Relaxed structures: W2S3Se

The amount of F in W2S3Se was varied, by putting it in place of one S atom (site 2 of 3) in cells of 36 and 12 atoms. In each cell the atoms and the lattice relaxed.

F substituting for S (site 2 of 3) in W2S3Se (P-3m1), 5.56% F, spin-polarized, relaxed in PBE+D3(BJ) (GPAW):
{"group": "P31m", "cell": {"a": 5.499, "c": 24.564}, "sites": [["F", "1a", 0, 0, 0.3227], ["S", "1a", 0, 0, 0.4375], ["S", "1a", 0, 0, 0.8045], ["S", "2b", "1/3", "2/3", 0.3116], ["S", "2b", "1/3", "2/3", 0.4406], ["S", "2b", "1/3", "2/3", 0.8046], ["S", "3c", 0, 0.3327, 0.196], ["S", "3c", 0, 0.3331, 0.5585], ["S", "3c", 0, 0.3334, 0.6862], ["Se", "1a", 0, 0, 0.9386], ["Se", "2b", "1/3", "2/3", 0.9386], ["Se", "3c", 0, 0.3334, 0.0619], ["W", "1a", 0, 0, 0.1325], ["W", "1a", 0, 0, 0.6224], ["W", "2b", "1/3", "2/3", 0.1326], ["W", "2b", "1/3", "2/3", 0.6223], ["W", "3c", 0, 0.3332, 0.8679], ["W", "3c", 0, 0.3419, 0.3765]]}
